Relaxed structures: CoNi3Si8

A uniaxial stress strained CoNi3Si8 along [010]. Positive strain is tensile. Indices refer to the conventional cell of the ordered crystal (C2/m). On the cubic axes of the simpler crystal in which Co and Ni aren't told apart, [010] is of the type <110>. The atoms and the rest of the lattice relaxed, so that the only stress is the imposed one.

CoNi3Si8 (C2/m), +0.5% uniaxial strain along [010], relaxed in PBEsol (Quantum ESPRESSO):
{"group": "C2/m", "cell": {"a": 12.55, "b": 3.811, "c": 6.53, "beta": 100.31}, "sites": [["Co", "2b", 0, 0.5, 0], ["Ni", "2c", 0, 0, 0.5], ["Ni", "4i", 0.249, 0.5, 0.7487], ["Si", "4i", 0.0603, 0.5, 0.6895], ["Si", "4i", 0.0613, 0, 0.1831], ["Si", "4i", 0.1858, 0.5, 0.0629], ["Si", "4i", 0.1864, 0, 0.5625]]}

CoNi3Si8 (C2/m), +1% uniaxial strain along [010], relaxed in PBEsol (Quantum ESPRESSO):
{"group": "C2/m", "cell": {"a": 12.553, "b": 3.83, "c": 6.52, "beta": 100.48}, "sites": [["Co", "2b", 0, 0.5, 0], ["Ni", "2c", 0, 0, 0.5], ["Ni", "4i", 0.249, 0.5, 0.7487], ["Si", "4i", 0.0602, 0.5, 0.6892], ["Si", "4i", 0.0612, 0, 0.1829], ["Si", "4i", 0.1859, 0.5, 0.0633], ["Si", "4i", 0.1865, 0, 0.5629]]}

CoNi3Si8 (C2/m), +1.5% uniaxial strain along [010], relaxed in PBEsol (Quantum ESPRESSO):
{"group": "C2/m", "cell": {"a": 12.548, "b": 3.849, "c": 6.506, "beta": 100.64}, "sites": [["Co", "2b", 0, 0.5, 0], ["Ni", "2c", 0, 0, 0.5], ["Ni", "4i", 0.249, 0.5, 0.7488], ["Si", "4i", 0.0601, 0.5, 0.6888], ["Si", "4i", 0.0612, 0, 0.1826], ["Si", "4i", 0.186, 0.5, 0.0637], ["Si", "4i", 0.1866, 0, 0.5633]]}

CoNi3Si8 (C2/m), +1.5% uniaxial strain along [010], other dimensions held, relaxed in PBEsol (Quantum ESPRESSO):
{"group": "C2/m", "cell": {"a": 12.556, "b": 3.849, "c": 6.546, "beta": 100.09}, "sites": [["Co", "2b", 0, 0.5, 0], ["Ni", "2c", 0, 0, 0.5], ["Ni", "4i", 0.2491, 0.5, 0.7488], ["Si", "4i", 0.06, 0.5, 0.6887], ["Si", "4i", 0.061, 0, 0.1823], ["Si", "4i", 0.186, 0.5, 0.0636], ["Si", "4i", 0.1867, 0, 0.5634]]}
